Trigonal CsKRbBiF6 from first principles

This crystal was built from Rb3SbF6 (R3) by replacing 33.3% of the Rb by Cs in an ordered pattern, then replacing Sb by Bi, then replacing 50% of the Rb by K in an ordered pattern.

Structure relaxed by r2SCAN in our DFT code. Also run on that structure: the hybrid HSE06 (VASP). Relaxed separately: PBEsol (our DFT code).

Computing times, on virtual CPUs of a shared AMD EPYC server
Method | k-points | One run
r2SCAN (our DFT code) | 5×5×5 | 70 s on 1 CPU
PBEsol (our DFT code) | 5×5×5 | 43 s on 1 CPU
rMS-RPBEl (VASP) | 5×5×5 | not given
r2SCAN+D3(BJ)-ATM (our DFT code) | 5×5×5 | 40 s on 1 CPU
HSE06 (VASP) | 3×3×3 | not given
DD-PBE0 (our DFT code) | 3×3×3 | 93 s on 1 CPU
HSE06+BSE (VASP) | 4×4×4 | not given
One run is the wall time to compute the 10-atom cell from scratch, at fixed geometry with those k-points, plus any analysis of its bands, orbitals and charges, which differs between methods. One run of DD-PBE0 (our DFT code) leaves out the run for its permittivity. The time of a method with +BSE in its name includes its semilocal bands and screening, but not the run whose gap it borrows.

Spin-orbit coupling is left out of the properties listed below, though the crystal holds Bi.

Band gap (eV): r2SCAN gives 5.40, HSE06 gives 6.32, PBEsol gives 4.90
Formation energy (eV/atom): r2SCAN gives −2.844, PBEsol gives −2.660
Volume per atom (Å³): r2SCAN gives 21.51, PBEsol gives 21.50
Mean static permittivity: r2SCAN gives 7.4, PBEsol gives 7.7
Bulk modulus (GPa): PBEsol gives 25

In r2SCAN the gap is nearly direct; the valence edge is mainly F p and Bi s. rMS-RPBEl in the program VASP disagrees on the volume per atom, giving 24.24 Å³. The hybrid DD-PBE0 in our DFT code disagrees on the band gap, giving 8.78 eV. Excitons were added by the Bethe-Salpeter equation (HSE06+BSE, in VASP), on PBEsol bands moved rigidly to the gap of HSE06. In tests, such excitons' binding energies lay up to 35% above those of published calculations. The ions are held still. In a polar crystal their screening weakens the real binding, at times severalfold if it is well under 1 eV. The equation's k-mesh and limited bands can put its refractive index 5% off, or 10% near the absorption edge. HSE06's gap is often 1 to 3 eV too narrow in a wide-gap crystal, and about 1 eV in a thin film, which puts the excitons too low by as much, and an index up to 15% too high. In HSE06+BSE, the lowest direct exciton's binding energy is 2.01 eV, the lowest bright exciton's energy is 4.35 eV and the mean refractive index at 589 nm is 1.64. The binding energy counts from the smallest direct gap, and that exciton is bright.

At 0 K, r2SCAN finds no imaginary vibration at the zone centre.

The crystal is trigonal (R3). Its primitive cell in POSCAR format:
CsKRbBiF6
1.0
3.3722 1.947 5.4599
-3.3722 1.947 5.4599
0 -3.8939 5.4599
F Cs K Rb Bi
6 1 1 1 1
Direct
0.0251 0.4643 0.5837
0.5837 0.0251 0.4643
0.4643 0.5837 0.0251
0.9111 0.5519 0.0661
0.0661 0.9111 0.5519
0.5519 0.0661 0.9111
0.0044 0.0044 0.0044
0.2559 0.2559 0.2559
0.4886 0.4886 0.4886
0.7595 0.7595 0.7595